Relaxed structures: Ti2Au

In Ti2Au, every Au atom was replaced by Ni, Rh or Ag. Each began in the structure of Ti2Au, and the atoms and the lattice relaxed within its symmetry.

Ti2Au (I4/mmm), relaxed in AM05 (VASP):
{"group": "I4/mmm", "cell": {"a": 2.981, "c": 11.148}, "sites": [["Au", "2a", 0, 0, 0], ["Ti", "4e", 0, 0, 0.3318]]}

Ti2Au (I4/mmm), relaxed in MS-B86bl (VASP):
{"group": "I4/mmm", "cell": {"a": 3.028, "c": 11.117}, "sites": [["Au", "2a", 0, 0, 0], ["Ti", "4e", 0, 0, 0.3332]]}

Ti2Au (I4/mmm), relaxed in SCAN (VASP):
{"group": "I4/mmm", "cell": {"a": 3.03, "c": 10.929}, "sites": [["Au", "2a", 0, 0, 0], ["Ti", "4e", 0, 0, 0.3337]]}

Ti2Au (I4/mmm), relaxed in vdW-DF-cx (SIESTA):
{"group": "I4/mmm", "cell": {"a": 3.013, "c": 10.994}, "sites": [["Au", "2a", 0, 0, 0], ["Ti", "4e", 0, 0, 0.3312]]}

Ti2Ni (I4/mmm), relaxed in AM05 (VASP):
{"group": "I4/mmm", "cell": {"a": 2.97, "c": 9.574}, "sites": [["Ni", "2a", 0, 0, 0], ["Ti", "4e", 0, 0, 0.3427]]}

Ti2Ni (I4/mmm), relaxed in MS-B86bl (VASP):
{"group": "I4/mmm", "cell": {"a": 2.991, "c": 9.763}, "sites": [["Ni", "2a", 0, 0, 0], ["Ti", "4e", 0, 0, 0.3433]]}

Ti2Ni (I4/mmm), relaxed in SCAN (VASP):
{"group": "I4/mmm", "cell": {"a": 2.981, "c": 9.691}, "sites": [["Ni", "2a", 0, 0, 0], ["Ti", "4e", 0, 0, 0.3438]]}

Ti2Rh (I4/mmm), relaxed in AM05 (VASP):
{"group": "I4/mmm", "cell": {"a": 3.029, "c": 9.67}, "sites": [["Rh", "2a", 0, 0, 0], ["Ti", "4e", 0, 0, 0.3379]]}

Ti2Rh (I4/mmm), relaxed in MS-B86bl (VASP):
{"group": "I4/mmm", "cell": {"a": 3.05, "c": 9.878}, "sites": [["Rh", "2a", 0, 0, 0], ["Ti", "4e", 0, 0, 0.3387]]}

Ti2Ag (I4/mmm), relaxed in MS-B86bl (VASP):
{"group": "I4/mmm", "cell": {"a": 2.969, "c": 11.68}, "sites": [["Ag", "2a", 0, 0, 0], ["Ti", "4e", 0, 0, 0.3298]]}

Ti2Ag (I4/mmm), relaxed in SCAN (VASP):
{"group": "I4/mmm", "cell": {"a": 2.963, "c": 11.562}, "sites": [["Ag", "2a", 0, 0, 0], ["Ti", "4e", 0, 0, 0.33]]}

Ti2Ag (I4/mmm), relaxed in vdW-DF-cx (SIESTA):
{"group": "I4/mmm", "cell": {"a": 2.935, "c": 11.623}, "sites": [["Ag", "2a", 0, 0, 0], ["Ti", "4e", 0, 0, 0.3287]]}

Ti2Ni (I4/mmm), held on the lattice of Ti2Au, relaxed in r2SCAN (our DFT code):
{"group": "I4/mmm", "cell": {"a": 3.013, "c": 11.224}, "sites": [["Ni", "2a", 0, 0, 0], ["Ti", "4e", 0, 0, 0.3442]]}

Ti2Ni (I4/mmm), held on the lattice of Ti2Au, relaxed in PBEsol (our DFT code):
{"group": "I4/mmm", "cell": {"a": 2.988, "c": 11.139}, "sites": [["Ni", "2a", 0, 0, 0], ["Ti", "4e", 0, 0, 0.3441]]}

Ti2Ni (I4/mmm), held on the lattice of Ti2Au, relaxed in AM05 (VASP):
{"group": "I4/mmm", "cell": {"a": 2.983, "c": 11.134}, "sites": [["Ni", "2a", 0, 0, 0], ["Ti", "4e", 0, 0, 0.3439]]}

Ti2Ni (I4/mmm), held on the lattice of Ti2Au, relaxed in MS-B86bl (VASP):
{"group": "I4/mmm", "cell": {"a": 3.028, "c": 11.117}, "sites": [["Ni", "2a", 0, 0, 0], ["Ti", "4e", 0, 0, 0.3445]]}

Ti2Ni (I4/mmm), held on the lattice of Ti2Au, relaxed in SCAN (VASP):
{"group": "I4/mmm", "cell": {"a": 3.03, "c": 10.929}, "sites": [["Ni", "2a", 0, 0, 0], ["Ti", "4e", 0, 0, 0.3457]]}
